Relaxed structures: ScZr3Zn8

One point defect at a time was put into ScZr3Zn8: Zr vacancy (next to 1 Sc, 12 Zn and 3 Zr); Sc-on-Zr antisite (next to 12 Zn and 4 Zr); Zn-on-Zr antisite (next to 3 Sc, 12 Zn and 1 Zr). The perfect cell has 36 atoms. Its lattice was held, and the atoms relaxed.

ScZr3Zn8 (P3m1), relaxed in r2SCAN:
{"group": "P3m1", "cell": {"a": 5.229, "c": 8.349}, "sites": [["Sc", "1a", 0, 0, 0.0069], ["Zn", "1b", "1/3", "2/3", 0.0664], ["Zn", "1b", "1/3", "2/3", 0.5647], ["Zn", "3d", 0.1619, 0.3239, 0.3157], ["Zn", "3d", 0.5056, 0.0112, 0.8118], ["Zr", "1a", 0, 0, 0.6303], ["Zr", "1c", "2/3", "1/3", 0.127], ["Zr", "1c", "2/3", "1/3", 0.4921]]}

ScZr3Zn8 (P3m1), relaxed in PBEsol:
{"group": "P3m1", "cell": {"a": 5.195, "c": 8.255}, "sites": [["Sc", "1a", 0, 0, 0.996], ["Zn", "1b", "1/3", "2/3", 0.4353], ["Zn", "1b", "1/3", "2/3", 0.9339], ["Zn", "3d", 0.162, 0.324, 0.685], ["Zn", "3d", 0.5055, 0.011, 0.1875], ["Zr", "1a", 0, 0, 0.3721], ["Zr", "1c", "2/3", "1/3", 0.5065], ["Zr", "1c", "2/3", "1/3", 0.8689]]}

ScZr3Zn8 (P3m1), relaxed in r2SCAN+D3(BJ):
{"group": "P3m1", "cell": {"a": 5.195, "c": 8.284}, "sites": [["Sc", "1a", 0, 0, 0.0082], ["Zn", "1c", "2/3", "1/3", 0.0663], ["Zn", "1c", "2/3", "1/3", 0.5646], ["Zn", "3d", 0.0109, 0.5055, 0.8118], ["Zn", "3d", 0.324, 0.162, 0.3157], ["Zr", "1a", 0, 0, 0.6315], ["Zr", "1b", "1/3", "2/3", 0.1254], ["Zr", "1b", "1/3", "2/3", 0.4916]]}

A neutral Zr vacancy (next to 1 Sc, 12 Zn and 3 Zr) in ScZr3Zn8 (P3m1), 36-atom cell, relaxed in r2SCAN:
{"group": "P31m", "cell": {"a": 9.056, "c": 8.349}, "sites": [["Sc", "1a", 0, 0, 0.9652], ["Sc", "2b", "1/3", "2/3", 0.0041], ["Zn", "3c", 0, 0.1619, 0.3094], ["Zn", "3c", 0, 0.3368, 0.0638], ["Zn", "3c", 0, 0.3417, 0.5659], ["Zn", "3c", 0, 0.5078, 0.8128], ["Zn", "6d", 0.1671, 0.8266, 0.8154], ["Zn", "6d", 0.1682, 0.5056, 0.3158], ["Zr", "2b", "1/3", "2/3", 0.6201], ["Zr", "3c", 0, 0.6748, 0.1349], ["Zr", "3c", 0, 0.6871, 0.5071]]}

A neutral Zr vacancy (next to 1 Sc, 12 Zn and 3 Zr) in ScZr3Zn8 (P3m1), 36-atom cell, relaxed in PBEsol:
{"group": "P31m", "cell": {"a": 8.998, "c": 8.255}, "sites": [["Sc", "1a", 0, 0, 0.0271], ["Sc", "2b", "1/3", "2/3", 0.9975], ["Zn", "3c", 0, 0.4921, 0.1871], ["Zn", "3c", 0, 0.6591, 0.4346], ["Zn", "3c", 0, 0.6633, 0.9363], ["Zn", "3c", 0, 0.8378, 0.6907], ["Zn", "6d", 0.1663, 0.339, 0.1846], ["Zn", "6d", 0.1686, 0.663, 0.6847], ["Zr", "2b", "1/3", "2/3", 0.3804], ["Zr", "3c", 0, 0.3141, 0.4939], ["Zr", "3c", 0, 0.3275, 0.8637]]}

A neutral Zr vacancy (next to 1 Sc, 12 Zn and 3 Zr) in ScZr3Zn8 (P3m1), 36-atom cell, relaxed in r2SCAN+D3(BJ):
{"group": "P31m", "cell": {"a": 8.997, "c": 8.284}, "sites": [["Sc", "1a", 0, 0, 0.034], ["Sc", "2b", "1/3", "2/3", 0.9961], ["Zn", "3c", 0, 0.4922, 0.1872], ["Zn", "3c", 0, 0.6589, 0.4342], ["Zn", "3c", 0, 0.6633, 0.9362], ["Zn", "3c", 0, 0.8381, 0.6903], ["Zn", "6d", 0.1669, 0.3397, 0.1846], ["Zn", "6d", 0.1682, 0.6626, 0.6844], ["Zr", "2b", "1/3", "2/3", 0.3797], ["Zr", "3c", 0, 0.3124, 0.4926], ["Zr", "3c", 0, 0.3255, 0.8656]]}

A neutral Sc-on-Zr antisite (next to 12 Zn and 4 Zr) in ScZr3Zn8 (P3m1), 36-atom cell, relaxed in r2SCAN:
{"group": "P31m", "cell": {"a": 9.056, "c": 8.349}, "sites": [["Sc", "1a", 0, 0, 0.499], ["Sc", "3c", 0, 0.3314, 0.0042], ["Zn", "3c", 0, 0.4953, 0.3151], ["Zn", "3c", 0, 0.6651, 0.0666], ["Zn", "3c", 0, 0.666, 0.5655], ["Zn", "3c", 0, 0.8381, 0.8139], ["Zn", "6d", 0.1621, 0.3338, 0.315], ["Zn", "6d", 0.1716, 0.6653, 0.8117], ["Zr", "1a", 0, 0, 0.1288], ["Zr", "2b", "1/3", "2/3", 0.1261], ["Zr", "2b", "1/3", "2/3", 0.4926], ["Zr", "3c", 0, 0.3336, 0.6296]]}

A neutral Sc-on-Zr antisite (next to 12 Zn and 4 Zr) in ScZr3Zn8 (P3m1), 36-atom cell, relaxed in PBEsol:
{"group": "P31m", "cell": {"a": 8.998, "c": 8.255}, "sites": [["Sc", "1a", 0, 0, 0.5003], ["Sc", "3c", 0, 0.6682, 0.9966], ["Zn", "3c", 0, 0.162, 0.186], ["Zn", "3c", 0, 0.3339, 0.4346], ["Zn", "3c", 0, 0.3347, 0.9338], ["Zn", "3c", 0, 0.5048, 0.6851], ["Zn", "6d", 0.1621, 0.8287, 0.6855], ["Zn", "6d", 0.1715, 0.5061, 0.1879], ["Zr", "1a", 0, 0, 0.8709], ["Zr", "2b", "1/3", "2/3", 0.5065], ["Zr", "2b", "1/3", "2/3", 0.8714], ["Zr", "3c", 0, 0.6664, 0.3715]]}

A neutral Sc-on-Zr antisite (next to 12 Zn and 4 Zr) in ScZr3Zn8 (P3m1), 36-atom cell, relaxed in r2SCAN+D3(BJ):
{"group": "P31m", "cell": {"a": 8.997, "c": 8.284}, "sites": [["Sc", "1a", 0, 0, 0.5013], ["Sc", "3c", 0, 0.6686, 0.9948], ["Zn", "3c", 0, 0.162, 0.1861], ["Zn", "3c", 0, 0.3338, 0.4346], ["Zn", "3c", 0, 0.3349, 0.9335], ["Zn", "3c", 0, 0.5047, 0.6849], ["Zn", "6d", 0.1621, 0.8286, 0.6851], ["Zn", "6d", 0.1714, 0.5061, 0.1884], ["Zr", "1a", 0, 0, 0.8719], ["Zr", "2b", "1/3", "2/3", 0.5078], ["Zr", "2b", "1/3", "2/3", 0.875], ["Zr", "3c", 0, 0.6664, 0.3695]]}

A neutral Zn-on-Zr antisite (next to 3 Sc, 12 Zn and 1 Zr) in ScZr3Zn8 (P3m1), 36-atom cell, relaxed in r2SCAN:
{"group": "P31m", "cell": {"a": 9.056, "c": 8.349}, "sites": [["Sc", "3c", 0, 0.3135, 0.0101], ["Zn", "1a", 0, 0, 0.1304], ["Zn", "3c", 0, 0.493, 0.3122], ["Zn", "3c", 0, 0.6576, 0.0645], ["Zn", "3c", 0, 0.662, 0.563], ["Zn", "3c", 0, 0.8391, 0.8086], ["Zn", "6d", 0.1656, 0.3375, 0.3184], ["Zn", "6d", 0.1723, 0.6695, 0.8123], ["Zr", "1a", 0, 0, 0.4876], ["Zr", "2b", "1/3", "2/3", 0.1223], ["Zr", "2b", "1/3", "2/3", 0.4978], ["Zr", "3c", 0, 0.3315, 0.6306]]}

A neutral Zn-on-Zr antisite (next to 3 Sc, 12 Zn and 1 Zr) in ScZr3Zn8 (P3m1), 36-atom cell, relaxed in PBEsol:
{"group": "P31m", "cell": {"a": 8.998, "c": 8.255}, "sites": [["Sc", "3c", 0, 0.6848, 0.9913], ["Zn", "1a", 0, 0, 0.8706], ["Zn", "3c", 0, 0.161, 0.1908], ["Zn", "3c", 0, 0.338, 0.4369], ["Zn", "3c", 0, 0.3414, 0.9355], ["Zn", "3c", 0, 0.5069, 0.6878], ["Zn", "6d", 0.1649, 0.8285, 0.6821], ["Zn", "6d", 0.1724, 0.5031, 0.1872], ["Zr", "1a", 0, 0, 0.5099], ["Zr", "2b", "1/3", "2/3", 0.5025], ["Zr", "2b", "1/3", "2/3", 0.8753], ["Zr", "3c", 0, 0.668, 0.3704]]}

A neutral Zn-on-Zr antisite (next to 3 Sc, 12 Zn and 1 Zr) in ScZr3Zn8 (P3m1), 36-atom cell, relaxed in r2SCAN+D3(BJ):
{"group": "P31m", "cell": {"a": 8.997, "c": 8.284}, "sites": [["Sc", "3c", 0, 0.686, 0.9897], ["Zn", "1a", 0, 0, 0.8699], ["Zn", "3c", 0, 0.1609, 0.1903], ["Zn", "3c", 0, 0.3376, 0.437], ["Zn", "3c", 0, 0.3414, 0.9355], ["Zn", "3c", 0, 0.5069, 0.6881], ["Zn", "6d", 0.1653, 0.8284, 0.6818], ["Zn", "6d", 0.172, 0.5027, 0.1878], ["Zr", "1a", 0, 0, 0.5113], ["Zr", "2b", "1/3", "2/3", 0.5028], ["Zr", "2b", "1/3", "2/3", 0.8788], ["Zr", "3c", 0, 0.6681, 0.3687]]}
